Computed properties of MgHfF6 (R-3)

MgHfF6 was built from MgTiF6 (R-3) by replacing Ti by Hf.

PBEsol: plane-wave DFT (our DFT code), gave the structure
HSE06: hybrid DFT (our DFT code), relaxed for itself
revPBE0+SOC: hybrid DFT (our DFT code), relaxed for itself
PET-MAD-S 1.6: machine-learned potential, relaxed for itself

Computing times, on virtual CPUs of a shared Intel Xeon server
Method | k-points | One run
PBEsol (our DFT code) | 6×6×6 | 40 s on 1 CPU
r2SCAN (our DFT code) | 6×6×6 | 32 s on 1 CPU
HSE06 (our DFT code) | 3×3×3 | 35 s on 1 CPU
revPBE0+SOC (our DFT code) | 3×3×3 | 3.7 min on 2 CPUs
RPA@r2SCAN (VASP) | n/a | not given
PET-MAD-S 1.6 | n/a | 1.4 s on 1 CPU
One run is the wall time to compute the 8-atom cell from scratch, at fixed geometry with those k-points, plus any analysis of its bands, orbitals and charges, which differs between methods. Semilocal runs correct the energies, forces and stresses of HSE06 (our DFT code) and revPBE0+SOC (our DFT code) for a coarse k-mesh, and a single run's time leaves them out. The RPA's time for a cell covers about twenty starts of its program, on the primitive cell and several k-meshes, which count as one run.

revPBE0 is a global hybrid on revPBE. revPBE0 typically makes a semiconductor's gap 0.6 eV too wide. The HSE06 k-mesh is coarse, which can put its gap about 0.05 eV off.

Trigonal, R-3 (No. 148, hexagonal axes), with a = 5.632 Å, c = 13.803 Å
F 18f (0.1760, 0.3324, 0.0831)
Mg 3a (0, 0, 0)
Hf 3b (0, 0, 1/2)

Hf has 6 F at 2.00 Å; Mg has 6 F at 1.99 Å.

At 0 K, PBEsol finds no imaginary vibration at the zone centre, though local-orbital LDA in the program SIESTA finds it unstable, with imaginary vibration at the zone centre (down to 52i cm⁻¹). The RPA's numerical error is about 5 meV per atom in a crystal with a clear gap and 15 in one without, or at times three times that, so it doesn't resolve smaller differences. In RPA@r2SCAN (VASP), at the PBEsol geometry and so with some strain energy, this crystal's formation energy from the elements is −3.912 eV/atom.

Property | PBEsol | HSE06 | revPBE0+SOC | PET-MAD-S 1.6
Band gap (eV) | 7.58 | 9.71 | 10.63 | n/a
Formation energy (eV/atom) | −3.706 | −3.895 | n/a | −4.010
Volume per atom (Å³) | 15.80 | 15.86 | 16.22 | 15.73
Mean static permittivity | 5.4 | n/a | n/a | n/a
Bulk modulus (GPa) | 56 | 72 | 71 | n/a
Harmonic-mean electron mass (m_e) | 0.611 | 0.615 | n/a | n/a
Long-wavelength refractive index | 1.42 | n/a | n/a | n/a
Shear modulus (GPa) | 36 | 39 | 37 | n/a
Debye temperature from elasticity (K) | 388 | 403 | 395 | n/a

In PBEsol the gap is direct; the valence edge is mainly F p. TM in the program VASP has no result, as its relaxation didn't settle in 14 steps.

A sample of this composition has been made, with a cell that fits Fm-3m (Keerthisinghe et al., 2023).